Relaxed structures from a DFT study of Ta on B's site in BN (P63/mmc)

They can include metastable forms and reference structures, such as a clean host or a free molecule. Learned potentials proposed many of the starting structures, and made any amorphous part.

A periodic cell (B99N100Ta, charge +2), relaxed in r2SCAN+rVV10:
200
Lattice="12.5026 0 0 6.2513 10.8276 0 0 0 13.0573" pbc="T T T"
N 8.712 0.716 1.549
N 16.227 9.357 1.548
N 3.782 0.717 1.559
N 6.247 0.721 1.584
B 2.574 1.448 1.61
B 7.476 1.449 1.571
B 9.92 1.447 1.601
B 5.019 1.45 1.575
N 2.501 2.89 1.621
N 5.001 2.891 1.604
N 7.495 2.89 1.603
N 9.995 2.89 1.619
B 3.765 3.62 1.599
B 6.248 3.615 1.611
B 8.731 3.62 1.599
B 11.207 3.675 1.606
B 13.79 3.675 1.608
N 3.751 5.056 1.601
N 6.248 5.054 1.626
N 8.745 5.055 1.602
N 11.236 5.087 1.555
N 13.762 5.086 1.554
B 5.002 5.773 1.609
B 7.493 5.772 1.61
B 9.983 5.792 1.572
B 12.499 5.797 1.558
B 15.015 5.791 1.57
N 4.998 7.215 1.6
N 7.497 7.214 1.602
N 10 7.22 1.581
N 12.499 7.226 1.584
N 14.998 7.22 1.579
B 6.247 7.92 1.597
B 8.754 7.919 1.573
B 11.249 7.941 1.581
B 13.749 7.941 1.579
B 16.243 7.919 1.567
N 6.247 9.381 1.619
N 8.77 9.357 1.559
N 11.254 9.381 1.588
N 13.743 9.381 1.583
B 7.533 10.038 1.608
B 17.464 10.038 1.601
B 10.017 10.095 1.563
B 12.498 10.105 1.582
B 14.98 10.095 1.553
N 1.371 0.651 1.769
N 11.123 0.65 1.76
N 12.499 3.032 1.769
Ta 12.493 1.445 2.745
B 6.252 0.72 4.912
N 5.002 1.444 4.923
N 7.501 1.444 4.922
B 5.005 2.888 4.931
B 7.498 2.888 4.93
N 3.751 3.61 4.947
N 6.252 3.61 4.91
N 8.752 3.61 4.947
B 3.753 5.057 4.93
B 6.252 5.053 4.913
B 8.751 5.057 4.93
N 5.001 5.775 4.909
N 7.502 5.775 4.909
N 10.002 5.776 4.923
N 12.503 5.776 4.935
N 15.003 5.776 4.921
B 4.999 7.215 4.928
B 7.504 7.215 4.93
B 10.005 7.22 4.913
B 12.503 7.224 4.905
B 15.001 7.22 4.91
N 6.252 7.941 4.946
N 8.753 7.94 4.923
N 11.253 7.941 4.895
N 13.753 7.941 4.894
N 16.253 7.94 4.92
B 11.257 9.382 4.907
B 13.749 9.382 4.905
N 10.003 10.106 4.936
N 12.503 10.106 4.895
N 15.003 10.106 4.933
B 3.767 0.716 4.969
B 8.736 0.716 4.966
N 2.504 1.444 5.029
N 9.999 1.444 5.026
N 12.503 1.444 4.987
B 2.515 2.896 5.021
B 9.989 2.896 5.019
N 11.251 3.612 5.027
N 13.755 3.612 5.029
B 11.25 5.07 4.967
B 13.756 5.07 4.968
B 6.252 9.368 5.018
B 8.766 9.374 4.968
B 16.241 9.374 4.965
N 7.503 10.103 5.027
N 17.503 10.103 5.025
B 1.292 0.699 5.104
B 11.212 0.699 5.104
B 12.503 2.935 5.104
N 1.25 0.722 8.179
N 3.751 0.722 8.183
N 6.251 0.722 8.173
N 8.752 0.722 8.181
N 11.253 0.722 8.178
B 2.504 1.444 8.194
B 5.003 1.444 8.182
B 7.5 1.444 8.181
B 9.999 1.444 8.193
B 12.503 1.444 8.198
N 2.501 2.887 8.188
N 5.001 2.887 8.178
N 7.502 2.887 8.177
N 10.002 2.888 8.187
N 12.503 2.887 8.179
B 3.753 3.61 8.186
B 6.251 3.61 8.178
B 8.75 3.61 8.186
B 11.25 3.611 8.193
B 13.755 3.611 8.193
N 3.751 5.053 8.176
N 6.251 5.053 8.172
N 8.752 5.053 8.177
N 11.252 5.053 8.181
N 13.753 5.053 8.181
B 5.002 5.774 8.177
B 7.501 5.774 8.178
B 10.001 5.775 8.182
B 12.503 5.776 8.182
B 15.004 5.775 8.181
N 5.001 7.218 8.175
N 7.502 7.218 8.176
N 10.002 7.218 8.173
N 12.503 7.218 8.168
N 15.003 7.218 8.171
B 6.251 7.938 8.185
B 8.752 7.939 8.181
B 11.252 7.94 8.173
B 13.753 7.94 8.172
B 16.253 7.939 8.179
N 6.252 9.384 8.186
N 8.752 9.384 8.181
N 11.252 9.384 8.169
N 13.753 9.384 8.168
N 16.254 9.384 8.179
B 7.503 10.102 8.193
B 10.003 10.105 8.183
B 12.503 10.105 8.173
B 15.002 10.105 8.181
B 17.503 10.102 8.192
B 1.25 0.721 11.444
B 3.752 0.72 11.427
B 6.251 0.721 11.415
B 8.75 0.721 11.425
B 11.253 0.721 11.443
N 2.5 1.442 11.45
N 5.001 1.443 11.425
N 7.501 1.443 11.424
N 10.002 1.443 11.448
B 2.502 2.887 11.436
B 5.002 2.887 11.422
B 7.501 2.887 11.422
B 10.001 2.887 11.436
B 12.503 2.886 11.444
N 3.751 3.608 11.433
N 6.251 3.608 11.426
N 8.752 3.608 11.433
N 11.252 3.608 11.45
N 13.753 3.608 11.449
B 3.751 5.053 11.421
B 6.251 5.052 11.421
B 8.752 5.053 11.423
B 11.252 5.054 11.426
B 13.753 5.053 11.425
N 5.001 5.774 11.425
N 7.501 5.774 11.426
N 10.002 5.774 11.425
N 12.503 5.774 11.424
N 15.003 5.774 11.422
B 5.001 7.217 11.42
B 7.502 7.217 11.422
B 10.002 7.218 11.415
B 12.503 7.218 11.411
B 15.003 7.218 11.412
N 6.251 7.939 11.433
N 8.752 7.939 11.425
N 11.252 7.939 11.415
N 13.753 7.939 11.413
N 16.253 7.939 11.421
B 6.251 9.382 11.436
B 8.753 9.382 11.427
B 11.253 9.383 11.412
B 13.752 9.383 11.41
B 16.252 9.382 11.423
N 7.501 10.105 11.45
N 10.002 10.105 11.426
N 12.503 10.105 11.415
N 15.003 10.105 11.422
N 17.504 10.105 11.448
N 12.503 1.443 11.45

A periodic cell (B99N100Ta, atomic moments summing to 1.4 μB), relaxed in r2SCAN+rVV10:
200
Lattice="12.5026 0 0 6.2513 10.8276 0 0 0 13.0573" pbc="T T T"
N 3.782 0.717 1.523
N 8.714 0.717 1.517
B 7.484 1.446 1.548
N 11.237 5.086 1.521
N 13.762 5.086 1.516
B 9.99 5.787 1.55
B 12.499 5.789 1.525
B 15.008 5.787 1.542
N 12.499 7.226 1.543
N 14.998 7.22 1.542
B 8.754 7.927 1.55
B 11.251 7.941 1.547
B 13.748 7.942 1.542
B 16.245 7.928 1.541
N 8.771 9.357 1.523
N 11.255 9.381 1.549
N 13.743 9.381 1.542
N 16.229 9.358 1.513
B 10.011 10.099 1.531
B 12.499 10.105 1.547
B 14.988 10.099 1.522
N 6.248 0.72 1.551
B 2.543 1.432 1.636
B 5.012 1.446 1.55
B 9.952 1.431 1.637
N 2.501 2.89 1.646
N 5.001 2.89 1.59
N 7.495 2.89 1.591
B 3.75 3.612 1.602
B 6.248 3.612 1.601
B 8.746 3.612 1.607
B 11.237 3.657 1.639
B 13.761 3.656 1.636
N 3.751 5.055 1.585
N 6.248 5.054 1.618
N 8.745 5.056 1.592
B 5 5.774 1.598
B 7.496 5.774 1.601
N 4.998 7.216 1.585
N 7.498 7.215 1.59
N 10.001 7.22 1.55
B 6.248 7.938 1.602
N 6.248 9.381 1.647
B 7.533 10.073 1.635
B 17.466 10.073 1.634
N 9.996 2.89 1.651
N 11.123 0.65 1.805
N 1.372 0.65 1.8
N 12.5 3.034 1.809
Ta 12.502 1.444 2.948
B 3.757 0.722 4.949
B 6.252 0.722 4.885
N 5.003 1.444 4.905
N 7.5 1.444 4.906
B 5.004 2.888 4.915
B 7.499 2.888 4.916
N 3.756 3.612 4.948
N 6.251 3.61 4.897
N 8.747 3.612 4.95
B 3.753 5.055 4.914
B 6.252 5.053 4.897
B 8.75 5.055 4.916
B 11.249 5.058 4.95
B 13.756 5.058 4.949
N 5.002 5.774 4.897
N 7.501 5.774 4.897
N 10.001 5.776 4.906
N 12.503 5.774 4.914
N 15.005 5.776 4.905
B 5 7.216 4.915
B 7.503 7.216 4.915
B 10.003 7.219 4.885
B 12.503 7.219 4.873
B 15.003 7.219 4.884
N 6.252 7.934 4.949
N 8.752 7.938 4.906
N 11.252 7.94 4.867
N 13.753 7.94 4.866
N 16.253 7.938 4.905
B 8.755 9.379 4.949
B 11.253 9.384 4.873
B 13.753 9.384 4.873
B 16.251 9.379 4.949
N 10.002 10.106 4.913
N 12.503 10.106 4.866
N 15.004 10.106 4.914
B 8.746 0.722 4.95
N 2.513 1.45 5.039
N 9.99 1.45 5.042
B 2.513 2.894 5.022
B 9.99 2.894 5.024
N 11.241 3.616 5.041
N 13.764 3.616 5.04
B 6.252 9.37 5.023
N 7.503 10.092 5.04
N 17.503 10.092 5.041
B 1.269 0.711 5.077
B 11.234 0.711 5.078
B 12.503 2.909 5.079
N 12.503 1.444 5.216
N 1.249 0.724 8.214
N 3.749 0.724 8.179
N 6.25 0.724 8.158
N 8.749 0.724 8.181
N 11.25 0.725 8.215
B 2.499 1.446 8.201
B 4.999 1.446 8.168
B 7.499 1.446 8.169
B 9.999 1.446 8.202
B 12.501 1.446 8.223
N 2.499 2.89 8.195
N 4.999 2.89 8.166
N 7.5 2.89 8.167
N 10 2.89 8.196
N 12.501 2.89 8.216
B 3.749 3.612 8.177
B 6.249 3.612 8.164
B 8.75 3.612 8.178
B 11.25 3.613 8.202
B 13.751 3.613 8.201
N 3.749 5.056 8.167
N 6.25 5.055 8.16
N 8.75 5.056 8.168
N 11.25 5.056 8.182
N 13.751 5.056 8.181
B 4.999 5.777 8.164
B 7.5 5.777 8.164
B 10 5.778 8.17
B 12.5 5.778 8.175
B 15.001 5.777 8.169
N 4.999 7.221 8.167
N 7.5 7.221 8.167
N 10 7.221 8.159
N 12.501 7.221 8.155
N 15.001 7.221 8.159
B 6.249 7.943 8.176
B 8.75 7.943 8.168
B 11.25 7.943 8.156
B 13.751 7.943 8.156
B 16.251 7.942 8.169
N 6.25 9.387 8.194
N 8.751 9.386 8.179
N 11.251 9.387 8.154
N 13.751 9.386 8.154
N 16.251 9.386 8.179
B 7.5 10.107 8.2
B 10.001 10.108 8.172
B 12.501 10.108 8.155
B 15.001 10.107 8.173
B 17.501 10.108 8.2
B 1.25 0.722 11.449
B 3.752 0.721 11.415
B 6.253 0.721 11.396
B 8.754 0.721 11.415
B 11.255 0.722 11.448
N 2.502 1.443 11.437
N 5.003 1.443 11.403
N 7.503 1.443 11.403
N 10.004 1.443 11.437
B 2.501 2.886 11.432
B 5.002 2.887 11.411
B 7.503 2.887 11.412
B 10.004 2.886 11.434
B 12.504 2.885 11.448
N 3.752 3.608 11.418
N 6.253 3.608 11.41
N 8.753 3.608 11.42
N 11.254 3.608 11.437
N 13.754 3.608 11.435
B 3.752 5.052 11.409
B 6.253 5.052 11.411
B 8.753 5.052 11.412
B 11.254 5.051 11.415
B 13.754 5.051 11.413
N 5.002 5.774 11.408
N 7.503 5.774 11.41
N 10.003 5.774 11.403
N 12.504 5.774 11.399
N 15.005 5.774 11.399
B 5.003 7.217 11.409
B 7.503 7.217 11.411
B 10.003 7.217 11.396
B 12.504 7.217 11.388
B 15.005 7.217 11.393
N 6.253 7.939 11.418
N 8.753 7.939 11.403
N 11.254 7.939 11.386
N 13.754 7.939 11.384
N 16.255 7.939 11.399
B 6.253 9.383 11.432
B 8.753 9.383 11.415
B 11.254 9.383 11.39
B 13.755 9.383 11.388
B 16.255 9.383 11.413
N 7.503 10.105 11.436
N 10.003 10.105 11.402
N 12.504 10.105 11.386
N 15.004 10.105 11.399
N 17.505 10.105 11.435
N 12.504 1.443 11.451

A periodic cell (B99N100Ta, charge -2), relaxed in r2SCAN+rVV10:
200
Lattice="12.5026 0 0 6.2513 10.8276 0 0 0 13.0573" pbc="T T T"
Ta 12.511 1.438 0.158
N 11.114 0.641 1.375
N 1.369 0.654 1.444
N 12.504 3.053 1.364
B 2.528 1.425 1.611
B 9.968 1.421 1.584
N 2.502 2.893 1.608
N 10 2.889 1.588
B 11.255 3.652 1.582
B 13.749 3.653 1.594
N 6.249 9.38 1.602
B 7.532 10.093 1.608
B 17.465 10.088 1.593
N 6.25 0.721 1.748
B 5.01 1.445 1.735
B 7.491 1.444 1.74
N 5.004 2.891 1.698
N 7.499 2.89 1.695
B 3.744 3.608 1.672
B 6.252 3.611 1.682
B 8.758 3.607 1.66
N 3.752 5.057 1.709
N 6.251 5.054 1.668
N 8.749 5.056 1.694
B 5 5.776 1.689
B 7.501 5.775 1.68
B 9.997 5.785 1.741
N 4.999 7.216 1.706
N 7.501 7.216 1.694
B 6.25 7.947 1.666
B 8.756 7.933 1.733
N 3.783 0.719 1.764
N 8.717 0.718 1.775
N 11.24 5.086 1.777
N 13.764 5.087 1.785
B 12.502 5.787 1.772
B 15.007 5.786 1.754
N 10.003 7.221 1.75
N 12.502 7.229 1.77
N 15 7.221 1.769
B 11.252 7.943 1.754
B 13.751 7.943 1.766
B 16.247 7.932 1.754
N 8.771 9.359 1.763
N 11.257 9.382 1.755
N 13.745 9.382 1.768
N 16.231 9.358 1.781
B 10.008 10.103 1.754
B 12.501 10.105 1.752
B 14.993 10.101 1.77
B 1.25 0.725 4.872
B 3.75 0.724 4.915
B 6.252 0.724 4.938
B 8.755 0.724 4.915
B 11.255 0.725 4.874
N 2.502 1.445 4.895
N 5.002 1.446 4.933
N 7.502 1.446 4.932
N 10.003 1.445 4.894
N 12.504 1.445 4.87
B 2.5 2.888 4.897
B 5.002 2.889 4.923
B 7.503 2.889 4.921
B 10.005 2.888 4.894
B 12.504 2.887 4.875
N 3.752 3.611 4.92
N 6.252 3.611 4.928
N 8.753 3.611 4.915
N 11.253 3.611 4.895
N 13.754 3.611 4.897
B 3.752 5.054 4.927
B 6.253 5.055 4.926
B 8.753 5.054 4.922
B 11.254 5.053 4.916
B 13.754 5.053 4.919
N 5.002 5.776 4.932
N 7.502 5.776 4.928
N 10.003 5.776 4.933
N 12.504 5.776 4.936
N 15.005 5.776 4.939
B 5.003 7.221 4.926
B 7.502 7.221 4.922
B 10.003 7.22 4.938
B 12.504 7.219 4.947
B 15.005 7.22 4.943
N 6.252 7.942 4.918
N 8.753 7.941 4.932
N 16.255 7.942 4.937
B 6.252 9.387 4.895
B 8.751 9.387 4.914
B 11.253 9.386 4.945
B 13.755 9.386 4.947
B 16.256 9.387 4.917
N 7.502 10.107 4.893
N 10.003 10.107 4.932
N 15.004 10.107 4.935
N 17.505 10.107 4.895
N 11.253 7.941 4.951
N 13.754 7.942 4.954
N 12.504 10.107 4.95
N 1.249 0.721 8.128
N 3.75 0.72 8.146
N 8.748 0.721 8.146
N 11.249 0.721 8.127
N 2.499 2.888 8.145
N 10 2.888 8.144
N 12.5 2.889 8.128
N 11.251 5.055 8.148
N 13.751 5.055 8.148
N 6.248 9.384 8.144
N 8.751 9.383 8.147
N 16.249 9.383 8.146
N 6.249 0.721 8.161
B 2.496 1.442 8.154
B 4.997 1.442 8.162
B 7.5 1.442 8.161
B 10.002 1.442 8.152
B 12.5 1.444 8.155
N 4.999 2.887 8.161
N 7.499 2.887 8.159
B 3.746 3.608 8.163
B 6.249 3.608 8.168
B 8.752 3.608 8.161
B 11.252 3.608 8.152
B 13.748 3.608 8.154
N 3.749 5.053 8.162
N 6.249 5.053 8.167
N 8.75 5.053 8.16
B 4.998 5.775 8.169
B 7.5 5.775 8.168
B 10.002 5.774 8.163
B 12.501 5.774 8.159
B 14.999 5.775 8.164
N 4.999 7.219 8.161
N 7.5 7.218 8.161
N 10.001 7.218 8.163
N 12.5 7.219 8.165
N 15 7.219 8.164
B 6.249 7.943 8.162
B 8.751 7.942 8.163
B 11.251 7.941 8.169
B 13.75 7.941 8.169
B 16.25 7.942 8.163
N 11.251 9.383 8.163
N 13.749 9.383 8.163
B 7.499 10.108 8.153
B 9.999 10.106 8.158
B 12.5 10.105 8.168
B 15.001 10.106 8.157
B 17.501 10.108 8.153
N 12.499 1.446 10.971
N 2.526 1.461 11.271
N 9.976 1.459 11.284
B 2.514 2.896 11.296
B 9.988 2.895 11.305
N 11.227 3.624 11.286
N 13.777 3.624 11.28
B 6.251 9.37 11.298
N 7.5 10.076 11.274
N 17.502 10.078 11.28
B 1.233 0.733 11.375
B 3.744 0.735 11.365
B 6.25 0.726 11.44
B 8.756 0.734 11.376
B 11.27 0.733 11.355
N 5.006 1.449 11.409
N 7.494 1.449 11.417
B 5.003 2.891 11.405
B 7.497 2.89 11.409
B 12.503 2.868 11.351
N 3.764 3.619 11.361
N 6.25 3.613 11.433
N 8.736 3.618 11.365
B 11.245 5.044 11.378
B 13.758 5.043 11.377
B 3.752 5.056 11.411
B 6.25 5.054 11.437
B 8.748 5.056 11.409
N 5.002 5.775 11.436
N 7.498 5.774 11.433
N 9.995 5.779 11.417
N 12.501 5.775 11.418
N 15.007 5.779 11.421
B 4.999 7.216 11.412
B 7.5 7.216 11.406
B 9.998 7.218 11.439
B 15.004 7.218 11.447
N 6.249 7.924 11.362
N 8.75 7.934 11.409
N 16.251 7.935 11.421
B 8.738 9.384 11.365
B 16.264 9.385 11.377
N 10 10.107 11.409
N 15.001 10.107 11.416
B 12.501 7.213 11.46
N 11.25 7.941 11.462
N 13.751 7.941 11.467
B 11.245 9.389 11.456
B 13.756 9.388 11.46
N 12.5 10.108 11.463

A periodic cell (B99N100Ta, charge -1, atomic moments summing to 0.7 μB), relaxed in r2SCAN+rVV10:
200
Lattice="12.5026 0 0 6.2513 10.8276 0 0 0 13.0573" pbc="T T T"
Ta 12.49 1.452 0.226
N 11.113 0.621 1.372
N 12.52 3.059 1.372
N 1.341 0.67 1.496
B 2.519 1.429 1.634
B 9.965 1.418 1.583
N 2.505 2.896 1.617
N 10.008 2.884 1.581
B 11.256 3.654 1.582
B 13.769 3.667 1.606
N 6.246 9.376 1.613
B 7.523 10.097 1.633
B 17.462 10.064 1.605
N 6.247 0.722 1.744
B 5.005 1.445 1.734
B 7.488 1.444 1.731
N 5.005 2.89 1.694
N 7.503 2.888 1.684
B 3.751 3.61 1.674
B 6.253 3.61 1.677
B 8.759 3.606 1.652
N 3.755 5.057 1.706
N 6.254 5.052 1.664
N 8.752 5.053 1.682
B 5.004 5.773 1.688
B 7.503 5.774 1.676
B 9.996 5.787 1.729
N 5 7.213 1.705
N 7.502 7.215 1.693
N 10 7.223 1.745
B 6.251 7.94 1.672
B 8.753 7.937 1.733
N 3.773 0.722 1.764
N 8.719 0.716 1.758
N 11.241 5.085 1.754
N 13.767 5.094 1.778
B 12.502 5.792 1.763
B 15.012 5.789 1.754
N 12.499 7.23 1.763
N 14.999 7.221 1.767
B 11.249 7.946 1.752
B 13.749 7.943 1.764
B 16.246 7.926 1.756
N 8.763 9.366 1.764
N 11.253 9.384 1.755
N 13.742 9.382 1.764
N 16.226 9.351 1.78
B 10.004 10.105 1.757
B 12.497 10.107 1.752
B 14.989 10.098 1.766
B 1.25 0.725 4.872
B 3.75 0.725 4.917
B 6.252 0.725 4.935
B 8.753 0.725 4.91
B 11.255 0.725 4.871
N 2.501 1.446 4.895
N 5.002 1.446 4.931
N 7.502 1.446 4.926
N 10.003 1.446 4.885
N 12.503 1.446 4.866
B 2.5 2.889 4.896
B 5.001 2.89 4.921
B 7.502 2.89 4.915
B 10.004 2.889 4.886
B 12.503 2.887 4.872
N 3.751 3.611 4.917
N 6.252 3.612 4.923
N 8.752 3.611 4.905
N 11.253 3.611 4.885
N 13.753 3.611 4.891
B 3.751 5.055 4.924
B 6.252 5.055 4.922
B 8.752 5.055 4.915
B 11.253 5.054 4.91
B 13.753 5.054 4.915
N 5.002 5.777 4.928
N 7.502 5.777 4.923
N 10.002 5.777 4.925
N 12.503 5.777 4.93
N 15.004 5.777 4.935
B 5.002 7.221 4.924
B 7.502 7.221 4.92
B 10.002 7.221 4.935
B 12.503 7.22 4.944
B 15.004 7.22 4.941
N 6.252 7.942 4.915
N 8.752 7.942 4.93
N 11.253 7.942 4.949
N 16.254 7.942 4.935
B 6.252 9.387 4.895
B 8.751 9.387 4.916
B 11.252 9.387 4.945
B 13.754 9.386 4.945
B 16.255 9.387 4.915
N 7.502 10.108 4.894
N 10.002 10.108 4.933
N 12.503 10.108 4.949
N 15.004 10.108 4.93
N 17.504 10.108 4.891
N 13.753 7.942 4.951
N 1.247 0.722 8.11
N 3.748 0.722 8.147
N 8.748 0.722 8.128
N 11.248 0.722 8.095
B 2.495 1.443 8.14
B 7.498 1.443 8.147
B 10 1.443 8.113
B 12.501 1.443 8.106
N 2.497 2.888 8.13
N 7.498 2.888 8.147
N 9.999 2.888 8.111
N 12.499 2.889 8.095
B 8.749 3.61 8.137
B 11.25 3.609 8.113
B 13.749 3.609 8.122
N 8.748 5.054 8.147
N 11.249 5.054 8.128
N 13.749 5.054 8.133
B 9.999 5.776 8.147
B 12.499 5.775 8.142
N 6.248 9.385 8.131
N 8.749 9.384 8.148
N 16.25 9.384 8.134
B 7.499 10.108 8.141
B 15 10.106 8.142
B 17.501 10.107 8.123
N 6.248 0.722 8.159
B 4.996 1.443 8.158
N 4.998 2.888 8.156
B 3.746 3.609 8.151
B 6.247 3.609 8.159
N 3.747 5.053 8.154
N 6.248 5.054 8.161
B 4.997 5.776 8.161
B 7.498 5.776 8.159
B 14.999 5.775 8.152
N 4.997 7.219 8.155
N 7.498 7.219 8.157
N 9.999 7.219 8.159
N 12.499 7.219 8.161
N 15 7.219 8.158
B 6.248 7.943 8.152
B 8.748 7.942 8.159
B 11.249 7.941 8.166
B 13.749 7.941 8.163
B 16.25 7.941 8.152
N 11.25 9.384 8.167
N 13.749 9.384 8.16
B 9.998 10.107 8.157
B 12.499 10.106 8.165
N 12.492 1.45 11.032
B 11.24 0.725 11.211
N 9.98 1.455 11.242
B 12.494 2.897 11.21
N 11.231 3.623 11.243
N 2.523 1.458 11.317
B 2.515 2.885 11.306
B 9.984 2.898 11.27
N 13.763 3.617 11.273
B 6.26 9.374 11.309
N 7.5 10.08 11.322
N 17.502 10.094 11.273
B 3.746 0.733 11.391
B 6.248 0.725 11.442
B 8.745 0.727 11.361
N 5.006 1.448 11.414
N 7.497 1.448 11.415
B 5.002 2.889 11.406
B 7.496 2.89 11.405
N 3.759 3.617 11.363
N 6.25 3.613 11.429
N 8.74 3.616 11.361
B 13.754 5.05 11.375
B 3.751 5.055 11.409
B 6.249 5.055 11.432
B 8.746 5.057 11.405
B 11.245 5.057 11.361
N 5 5.776 11.432
N 7.498 5.774 11.431
N 9.996 5.777 11.414
N 12.5 5.774 11.407
N 15.002 5.777 11.427
B 4.999 7.218 11.411
B 7.5 7.218 11.409
B 9.998 7.22 11.442
N 6.248 7.93 11.367
N 8.75 7.934 11.418
N 16.251 7.94 11.427
B 8.74 9.384 11.395
B 16.256 9.385 11.375
N 10 10.108 11.44
N 15.001 10.109 11.408
B 1.236 0.732 11.493
B 12.499 7.218 11.46
B 15.001 7.219 11.452
N 11.25 7.941 11.469
N 13.75 7.941 11.472
B 11.244 9.389 11.47
B 13.751 9.387 11.46
N 12.501 10.108 11.47

A periodic cell (B99N100Ta, charge +1, atomic moments summing to 0.7 μB), relaxed in r2SCAN+rVV10:
200
Lattice="12.5026 0 0 6.2513 10.8276 0 0 0 13.0573" pbc="T T T"
N 8.721 0.719 1.537
N 11.231 5.093 1.537
N 13.758 5.084 1.543
B 12.497 5.795 1.544
N 16.234 9.361 1.54
B 14.99 10.1 1.542
N 3.777 0.716 1.557
N 6.248 0.721 1.579
B 2.547 1.434 1.631
B 5.013 1.446 1.572
B 7.484 1.446 1.567
B 9.954 1.438 1.6
N 2.492 2.886 1.628
N 4.997 2.889 1.604
N 7.492 2.89 1.606
N 9.992 2.893 1.637
B 3.75 3.612 1.6
B 6.244 3.611 1.614
B 8.735 3.616 1.608
B 11.212 3.675 1.627
B 13.765 3.66 1.621
N 3.748 5.053 1.597
N 6.246 5.051 1.632
N 8.742 5.056 1.605
B 4.998 5.771 1.611
B 7.492 5.772 1.615
B 9.983 5.792 1.564
B 15.01 5.788 1.561
N 4.997 7.213 1.603
N 7.497 7.213 1.609
N 10 7.22 1.577
N 12.5 7.228 1.573
N 14.999 7.22 1.57
B 6.247 7.927 1.612
B 8.755 7.92 1.572
B 11.25 7.942 1.574
B 13.75 7.944 1.568
B 16.246 7.927 1.564
N 6.25 9.377 1.647
N 8.774 9.351 1.554
N 11.257 9.382 1.582
N 13.746 9.383 1.572
B 7.536 10.042 1.642
B 10.014 10.095 1.56
B 12.502 10.106 1.575
B 17.473 10.07 1.604
N 11.153 0.667 1.705
N 1.371 0.631 1.817
N 12.481 3.042 1.803
Ta 12.489 1.446 2.857
B 6.252 0.72 4.906
B 8.742 0.72 4.95
N 5.001 1.443 4.925
N 7.5 1.444 4.917
B 5.004 2.887 4.932
B 7.498 2.887 4.93
N 6.251 3.609 4.911
B 3.752 5.056 4.932
B 6.251 5.053 4.915
B 8.75 5.056 4.939
N 5 5.774 4.91
N 7.502 5.775 4.916
N 10.002 5.776 4.931
N 12.503 5.776 4.948
N 15.003 5.776 4.924
B 4.999 7.216 4.928
B 7.503 7.216 4.939
B 10.004 7.22 4.914
B 12.503 7.223 4.905
B 15.002 7.221 4.905
N 8.752 7.94 4.93
N 11.252 7.941 4.895
N 13.753 7.941 4.888
N 16.253 7.939 4.914
B 11.256 9.383 4.905
B 13.752 9.384 4.892
B 16.247 9.377 4.947
N 10.002 10.106 4.947
N 12.502 10.106 4.889
N 15.003 10.106 4.914
B 3.764 0.717 4.983
B 11.227 0.708 5.04
N 9.994 1.448 5.019
B 9.988 2.892 5.035
N 3.751 3.61 4.957
N 8.75 3.611 4.959
B 11.25 5.065 4.987
B 13.755 5.068 4.983
N 6.252 7.938 4.959
B 6.249 9.37 5.033
B 8.761 9.376 4.987
N 17.504 10.097 5.015
N 2.506 1.445 5.074
N 12.511 1.449 5.117
B 2.514 2.895 5.053
N 11.25 3.613 5.071
N 13.757 3.614 5.072
N 7.503 10.102 5.073
B 1.286 0.703 5.168
B 12.505 2.928 5.167
N 1.25 0.722 8.214
N 3.751 0.722 8.2
N 6.252 0.722 8.177
N 8.752 0.722 8.189
N 11.252 0.722 8.212
B 2.503 1.444 8.22
B 5.002 1.444 8.192
B 7.501 1.444 8.186
B 10 1.444 8.209
B 12.501 1.443 8.231
N 2.501 2.888 8.212
N 5.001 2.888 8.187
N 7.502 2.888 8.184
N 10.002 2.888 8.205
N 12.503 2.888 8.211
B 3.753 3.61 8.2
B 6.252 3.61 8.184
B 8.751 3.61 8.196
B 11.25 3.611 8.215
B 13.754 3.611 8.218
N 3.751 5.053 8.185
N 6.252 5.053 8.178
N 8.752 5.053 8.187
N 11.252 5.053 8.198
N 13.753 5.053 8.197
B 5.002 5.775 8.183
B 7.501 5.775 8.185
B 10.001 5.775 8.192
B 12.503 5.776 8.195
B 15.004 5.776 8.189
N 5.001 7.218 8.182
N 7.502 7.218 8.186
N 10.002 7.218 8.181
N 12.503 7.218 8.175
N 15.003 7.218 8.175
B 6.251 7.939 8.194
B 8.752 7.939 8.193
B 11.252 7.94 8.18
B 13.753 7.94 8.175
B 16.253 7.94 8.184
N 6.252 9.384 8.205
N 8.752 9.384 8.2
N 11.252 9.384 8.176
N 13.753 9.384 8.17
N 16.253 9.384 8.187
B 7.502 10.103 8.216
B 10.003 10.105 8.197
B 12.503 10.106 8.176
B 15.003 10.105 8.185
B 17.503 10.104 8.209
B 3.751 0.721 11.432
B 6.252 0.721 11.415
B 8.752 0.721 11.425
N 5.001 1.443 11.425
N 7.502 1.443 11.421
N 10.002 1.443 11.444
B 2.501 2.887 11.442
B 5.001 2.887 11.426
B 7.501 2.887 11.425
B 10.002 2.887 11.439
N 3.751 3.609 11.434
N 6.251 3.609 11.428
N 8.752 3.609 11.434
N 11.252 3.609 11.448
N 13.753 3.609 11.448
B 3.751 5.053 11.423
B 6.251 5.052 11.425
B 8.752 5.053 11.426
B 11.252 5.053 11.427
B 13.753 5.053 11.426
N 5.001 5.774 11.425
N 7.502 5.774 11.429
N 10.002 5.774 11.422
N 12.503 5.774 11.419
N 15.003 5.774 11.418
B 5.001 7.218 11.423
B 7.502 7.218 11.427
B 10.002 7.218 11.415
B 12.503 7.218 11.407
B 15.003 7.218 11.41
N 6.251 7.94 11.434
N 8.752 7.94 11.425
N 11.252 7.94 11.411
N 13.753 7.94 11.406
N 16.253 7.939 11.417
B 6.251 9.383 11.44
B 8.752 9.383 11.432
B 11.253 9.383 11.412
B 13.753 9.383 11.407
B 16.253 9.383 11.424
N 10.002 10.105 11.426
N 12.503 10.105 11.411
N 15.003 10.105 11.416
N 17.504 10.105 11.444
B 1.249 0.722 11.454
B 11.253 0.722 11.452
N 2.5 1.443 11.452
N 12.503 1.443 11.455
B 12.502 2.886 11.451
N 7.502 10.105 11.452
